Relaxed structures: GaAl2PAs2

In GaAl2PAs2, every P atom was replaced by N or Sb. Each began in the structure of GaAl2PAs2, and the atoms and the lattice relaxed within its symmetry.

GaAl2PAs2 (Imm2), relaxed in r2SCAN (VASP):
{"group": "Imm2", "cell": {"a": 3.962, "b": 11.885, "c": 5.604}, "sites": [["Al", "4d", 0, 0.1623, 0.0052], ["As", "4d", 0, 0.3339, 0.2498], ["Ga", "2b", 0, 0.5, 0.9896], ["P", "2a", 0, 0, 0.2504]]}

GaAl2PAs2 (Imm2), relaxed in LDA (GPAW):
{"group": "Imm2", "cell": {"a": 3.938, "b": 11.807, "c": 5.567}, "sites": [["Al", "4d", 0, 0.1623, 0.995], ["As", "4d", 0, 0.3337, 0.7502], ["Ga", "2b", 0, 0.5, 0.0097], ["P", "2a", 0, 0, 0.7499]]}

GaAl2NAs2 (Imm2), relaxed in r2SCAN (VASP):
{"group": "Imm2", "cell": {"a": 3.75, "b": 11.241, "c": 5.165}, "sites": [["Al", "4d", 0, 0.1389, 0.9636], ["As", "4d", 0, 0.335, 0.7524], ["Ga", "2b", 0, 0.5, 0.0561], ["N", "2a", 0, 0, 0.7619]]}

GaAl2NAs2 (Imm2), relaxed in PBEsol (VASP):
{"group": "Imm2", "cell": {"a": 3.74, "b": 11.264, "c": 5.159}, "sites": [["Al", "4d", 0, 0.1385, 0.9624], ["As", "4d", 0, 0.3352, 0.754], ["Ga", "2b", 0, 0.5, 0.0585], ["N", "2a", 0, 0, 0.7587]]}
